Relaxed structures: MoRuNi

Films of MoRuNi were cut with (001) or (100) faces. Each has the bulk's composition, and bare surfaces. Indices refer to the conventional cell of the ordered crystal (C2/m). The in-plane lattice was held at the bulk's, and all atoms relaxed.

The (100) surface of MoRuNi (C2/m), 9.3 Å film, relaxed in r2SCAN (VASP):
12
Lattice="2.7619 0 0 0 6.2018 0 0 0 21.8104" pbc="T T F"
Ru 1.381 4.93 6.747
Ni 0 3.005 7.685
Mo 0 0.559 7.956
Mo 1.381 4.591 9.151
Ni 1.381 2.109 9.594
Ru 0 0.213 10.546
Ru 0 3.633 11.264
Ni 1.381 1.737 12.216
Mo 1.381 5.457 12.659
Mo 0 3.288 13.855
Ni 0 0.842 14.125
Ru 1.381 5.118 15.063

The (100) surface of MoRuNi (C2/m), 9.3 Å film, relaxed in PBEsol (VASP):
12
Lattice="2.7233 0 0 0 6.1863 0 0 0 21.8104" pbc="T T F"
Ru 1.362 4.855 6.696
Ni 0 2.974 7.683
Mo 0 0.49 7.973
Mo 1.362 4.59 9.122
Ni 1.362 2.076 9.604
Ru 0 0.189 10.584
Ru 0 3.648 11.226
Ni 1.362 1.761 12.206
Mo 1.362 5.434 12.689
Mo 0 3.347 13.837
Ni 0 0.863 14.127
Ru 1.362 5.169 15.114
